Relaxed structures: In5N2P2As

The amount of Sn in In5N2P2As was varied, by putting it in place of one In atom (next to 4 P) in cells of 20 and 10 atoms. In each cell the atoms and the lattice relaxed.

Sn substituting for In (next to 4 P) in In5N2P2As (I-4m2), 10% Sn, relaxed in PBEsol (VASP):
{"group": "C222", "cell": {"a": 5.578, "b": 27.766, "c": 5.579}, "sites": [["As", "4k", 0.25, 0.25, 0.7511], ["In", "2c", 0, 0.5, 0.5], ["In", "4g", 0, 0.1903, 0], ["In", "4g", 0, 0.3862, 0], ["In", "4h", 0, 0.1138, 0.5], ["In", "4h", 0, 0.3092, 0.5], ["N", "8l", 0.2488, 0.3494, 0.2512], ["P", "8l", 0.2493, 0.0556, 0.7507], ["Sn", "2a", 0, 0, 0]]}

Sn substituting for In (next to 4 P) in In5N2P2As (I-4m2), 20% Sn, relaxed in PBEsol (VASP):
10
Lattice="0 -3.9532 0 -3.9532 0 0 1.9766 -1.9766 -13.9651" pbc="T T T"
P -1.977 -3.953 -12.403
In 0 -3.953 -10.728
N 0 -1.977 -9.757
In -1.977 -1.977 -8.636
As -1.977 -3.953 -6.983
In 0 -3.953 -5.329
N 0 -1.977 -4.208
In -1.977 -1.977 -3.237
P -1.977 -3.953 -1.562
Sn 0 0 0
